Relaxed structures: TiSi

One point defect at a time was put into TiSi: Ti vacancy; C interstitial. The perfect cell has 32 atoms. Its lattice was held, and the atoms relaxed.

A neutral Ti vacancy in TiSi (Pnma), 32-atom cell, relaxed in r2SCAN (VASP):
31
Lattice="-6.5116 0 -4.992 6.5116 0 -4.992 0 -7.2704 -4.992" pbc="T T T"
Si 0.279 -6.362 -11.756
Si 3.57 -6.362 -10.77
Si -2.925 -6.362 -10.691
Ti -1.137 -4.514 -10.651
Ti -5.356 -6.362 -9.356
Ti 1.153 -2.734 -9.365
Ti 1.147 -6.362 -9.348
Si 2.967 -4.565 -9.268
Si -3.448 -4.589 -9.216
Si -0.384 -4.592 -8.198
Si 6.242 -4.547 -8.211
Si -0.269 -0.905 -8.211
Ti 4.393 -6.362 -8.133
Ti 4.401 -2.753 -8.122
Ti -2.11 -2.7 -8.122
Si 0.242 -6.362 -6.758
Ti 2.112 -4.57 -6.842
Ti -4.425 -4.547 -6.834
Si 0.289 -2.75 -6.801
Si -6.223 -2.703 -6.801
Ti -4.4 -0.883 -6.842
Ti 2.086 -0.906 -6.834
Si -2.994 -2.716 -5.701
Si 3.518 -2.737 -5.701
Ti -1.137 -0.939 -5.659
Ti -1.142 -4.523 -5.607
Ti 5.369 -0.929 -5.607
Ti 1.153 -2.719 -4.373
Si 2.967 -0.888 -4.276
Si -3.448 -0.863 -4.224
Si -0.384 -0.861 -3.206

A neutral C interstitial in TiSi (Pnma), 32-atom cell, relaxed in r2SCAN (VASP):
33
Lattice="-6.5116 0 -4.992 6.5116 0 -4.992 0 -7.2704 -4.992" pbc="T T T"
C 2.161 -6.362 -12.024
Si 0.267 -6.362 -11.772
Si -2.951 -6.362 -10.725
Si 3.557 -6.362 -10.691
Ti -1.114 -4.553 -10.649
Ti 1.172 -6.362 -9.389
Ti 1.144 -2.723 -9.375
Ti -5.305 -6.362 -9.288
Si -3.515 -4.517 -9.326
Si 2.973 -4.516 -9.282
Ti 4.406 -6.362 -8.153
Si -0.292 -4.577 -8.236
Si 6.212 -4.518 -8.238
Si -0.3 -0.934 -8.238
Ti -2.187 -6.362 -8.112
Ti -2.101 -2.733 -8.146
Ti 4.411 -2.72 -8.146
Ti 2.123 -4.533 -6.874
Ti -4.391 -4.37 -6.889
Ti 2.121 -1.083 -6.889
Ti -4.389 -0.919 -6.874
Si 0.323 -6.362 -6.761
Si 0.245 -2.774 -6.791
Si -6.266 -2.679 -6.791
Ti -1.153 -4.567 -5.653
Si 3.602 -2.752 -5.729
Si -2.91 -2.701 -5.729
Ti -1.114 -0.9 -5.657
Ti 5.358 -0.886 -5.653
Ti 1.144 -2.73 -4.383
Si -3.515 -0.936 -4.334
Si 2.973 -0.936 -4.29
Si -0.292 -0.876 -3.244

A neutral C interstitial in TiSi (Pnma), 32-atom cell, relaxed in PBEsol (VASP):
33
Lattice="-6.4571 0 -4.9644 6.4571 0 -4.9644 0 -7.2448 -4.9644" pbc="T T T"
C 2.161 -6.339 -12.023
Si 0.271 -6.339 -11.695
Si -2.926 -6.339 -10.674
Si 3.52 -6.339 -10.637
Ti -1.104 -4.539 -10.593
Ti 1.161 -6.339 -9.322
Si -3.487 -4.498 -9.266
Ti 1.135 -2.714 -9.316
Ti -5.259 -6.339 -9.228
Si 2.946 -4.503 -9.221
Si -0.293 -4.561 -8.195
Si 6.157 -4.501 -8.2
Si -0.3 -0.932 -8.2
Ti -2.178 -6.339 -8.067
Ti 4.376 -6.339 -8.109
Ti -2.083 -2.724 -8.105
Ti 4.374 -2.709 -8.105
Ti 2.104 -4.516 -6.831
Ti -4.356 -4.358 -6.847
Ti 2.101 -1.075 -6.847
Ti -4.353 -0.917 -6.831
Si 0.323 -6.339 -6.71
Si 0.244 -2.763 -6.742
Si -6.213 -2.671 -6.742
Si -2.883 -2.693 -5.705
Si 3.574 -2.74 -5.705
Ti -1.145 -4.553 -5.624
Ti -1.104 -0.895 -5.629
Ti 5.312 -0.881 -5.624
Ti 1.135 -2.72 -4.351
Si -3.487 -0.935 -4.302
Si 2.946 -0.931 -4.257
Si -0.293 -0.873 -3.231
